Relaxed structures: SiO2

A uniaxial stress strained SiO2 along [1-100]. Positive strain is tensile. The atoms and the rest of the lattice relaxed, so that the only stress is the imposed one.

SiO2 (P6322), -1% uniaxial strain along [1-100], relaxed in HSE06 (VASP):
{"group": "C222_1", "cell": {"a": 5.079, "b": 8.733, "c": 8.563}, "sites": [["O", "4a", 0.074, 0.5, 0], ["O", "4b", 0, 0.3317, 0.75], ["O", "8c", 0.2059, 0.2104, 0.0021], ["Si", "8c", 0.0039, 0.3327, 0.5631]]}

SiO2 (P6322), -1% uniaxial strain along [1-100], relaxed in PBEsol (VASP):
{"group": "C222_1", "cell": {"a": 5.067, "b": 8.706, "c": 8.613}, "sites": [["O", "4a", 0.0916, 0.5, 0], ["O", "4b", 0, 0.3327, 0.75], ["O", "8c", 0.2082, 0.2052, 0.9992], ["Si", "8c", 0.0016, 0.3329, 0.9369]]}

SiO2 (P6322), -1% uniaxial strain along [1-100], relaxed in r2SCAN (VASP):
{"group": "C222_1", "cell": {"a": 5.039, "b": 8.659, "c": 8.577}, "sites": [["O", "4a", 0.0934, 0.5, 0], ["O", "4b", 0, 0.333, 0.75], ["O", "8c", 0.2097, 0.205, 0.9986], ["Si", "8c", 0.0028, 0.333, 0.9368]]}

SiO2 (P6322), -2% uniaxial strain along [1-100], relaxed in HSE06 (VASP):
{"group": "C222_1", "cell": {"a": 5.069, "b": 8.644, "c": 8.574}, "sites": [["O", "4a", 0.087, 0.5, 0], ["O", "4b", 0, 0.3318, 0.75], ["O", "8c", 0.2107, 0.2072, 0.9994], ["Si", "8c", 0.0013, 0.3324, 0.9367]]}

SiO2 (P6322), -2% uniaxial strain along [1-100], relaxed in PBEsol (VASP):
{"group": "C222_1", "cell": {"a": 5.057, "b": 8.618, "c": 8.622}, "sites": [["O", "4a", 0.1006, 0.5, 0], ["O", "4b", 0, 0.3324, 0.75], ["O", "8c", 0.2098, 0.2022, 0.9979], ["Si", "8c", 0.0041, 0.3326, 0.9367]]}

SiO2 (P6322), -2% uniaxial strain along [1-100], relaxed in r2SCAN (VASP):
{"group": "C222_1", "cell": {"a": 5.03, "b": 8.572, "c": 8.585}, "sites": [["O", "4a", 0.1054, 0.5, 0], ["O", "4b", 0, 0.3333, 0.75], ["O", "8c", 0.2148, 0.2021, 0.9959], ["Si", "8c", 0.0079, 0.3327, 0.9365]]}

SiO2 (P6322), -3% uniaxial strain along [1-100], relaxed in HSE06 (VASP) (doubtful: the cells may differ in a second way, such as a distortion that only some of them made, so their differences needn't come from the stated change):
{"group": "C222_1", "cell": {"a": 5.049, "b": 8.556, "c": 8.51}, "sites": [["O", "4a", 0.142, 0.5, 0], ["O", "4b", 0, 0.3381, 0.75], ["O", "8c", 0.236, 0.294, 0.4783], ["Si", "8c", 0.0406, 0.3334, 0.9365]]}

SiO2 (P6322), -3% uniaxial strain along [1-100], relaxed in PBEsol (VASP) (doubtful: the cell's symmetry or starting geometry may have kept it from a lower structure):
{"group": "C222_1", "cell": {"a": 5.048, "b": 8.53, "c": 8.631}, "sites": [["O", "4a", 0.1096, 0.5, 0], ["O", "4b", 0, 0.3321, 0.75], ["O", "8c", 0.2121, 0.1994, 0.9965], ["Si", "8c", 0.007, 0.3322, 0.9365]]}

SiO2 (P6322), -3% uniaxial strain along [1-100], relaxed in r2SCAN (VASP) (doubtful: the cell's symmetry or starting geometry may have kept it from a lower structure):
{"group": "C222_1", "cell": {"a": 5.022, "b": 8.484, "c": 8.593}, "sites": [["O", "4a", 0.1151, 0.5, 0], ["O", "4b", 0, 0.3332, 0.75], ["O", "8c", 0.2183, 0.1995, 0.9941], ["Si", "8c", 0.0115, 0.3324, 0.9363]]}

SiO2 (P6322), -3% uniaxial strain along [1-100], other dimensions held, relaxed in HSE06 (VASP):
{"group": "C222_1", "cell": {"a": 5.093, "b": 8.556, "c": 8.552}, "sites": [["O", "4a", 0.1246, 0.5, 0], ["O", "4b", 0, 0.3351, 0.75], ["O", "8c", 0.2498, 0.293, 0.4845], ["Si", "8c", 0.0294, 0.3326, 0.9365]]}

SiO2 (P6322), -3% uniaxial strain along [1-100], other dimensions held, relaxed in PBEsol (VASP):
{"group": "C222_1", "cell": {"a": 5.077, "b": 8.53, "c": 8.602}, "sites": [["O", "4a", 0.141, 0.5, 0], ["O", "4b", 0, 0.3367, 0.75], ["O", "8c", 0.246, 0.2975, 0.4812], ["Si", "8c", 0.0349, 0.3329, 0.9363]]}

SiO2 (P6322), -3% uniaxial strain along [1-100], other dimensions held, relaxed in r2SCAN (VASP):
{"group": "C222_1", "cell": {"a": 5.05, "b": 8.484, "c": 8.566}, "sites": [["O", "4a", 0.1415, 0.5, 0], ["O", "4b", 0, 0.3369, 0.75], ["O", "8c", 0.2456, 0.2976, 0.4813], ["Si", "8c", 0.0355, 0.3329, 0.9361]]}
